Crystal record: GaB4N3As2 (R3m)

This crystal was derived from GaB4N3P2 (R3m; itself made from BN by substitution) by replacing P by As.

Method
We optimised the atoms and lattice with plane-wave PBEsol in VASP, keeping the symmetry. For comparison we relaxed it with the machine-learned potential PET-MAD-S 1.6.

Computing times, on virtual CPUs of a shared server
Method | k-points | One run
PBEsol (VASP) | 12×12×12 | 3.8 min on 2 CPUs
PET-MAD-S 1.6 | n/a | under 1 s on 1 CPU
One run is the wall time to compute the 10-atom cell from scratch, at fixed geometry with those k-points, plus any analysis of its bands, orbitals and charges, which differs between methods.

A machine-learned potential finds that this structure, once disturbed, distorts and gains at least 184 meV per atom. The density of states is a broadened average over interpolated bands, and can be 20% or more from the value at the Fermi level itself.

Structure
Trigonal, R3m (No. 160, hexagonal axes), with a = 3.049 Å, c = 37.585 Å
B 3a (0, 0, 0.9982), 3a (0, 0, 0.6104), 3a (0, 0, 0.7971), 3a (0, 0, 0.4087)
N 3a (0, 0, 0.6517), 3a (0, 0, 0.8370), 3a (0, 0, 0.4498)
As 3a (0, 0, 0.2543), 3a (0, 0, 0.0526)
Ga 3a (0, 0, 0.1901)

Stability
At 0 K, PET-MAD-S 1.6 finds it unstable, with imaginary vibration in a supercell of 40 atoms (down to 179i cm⁻¹).

Properties
Formation energy (eV/atom): PBEsol gives −0.123, PET-MAD-S 1.6 gives −0.121
Volume per atom (Å³): PBEsol gives 10.09, PET-MAD-S 1.6 gives 10.15
Bulk modulus (GPa): PET-MAD-S 1.6 gives 188
Density of states at E_F (states/eV per atom): PBEsol gives 0.05

It has no band gap in PBEsol.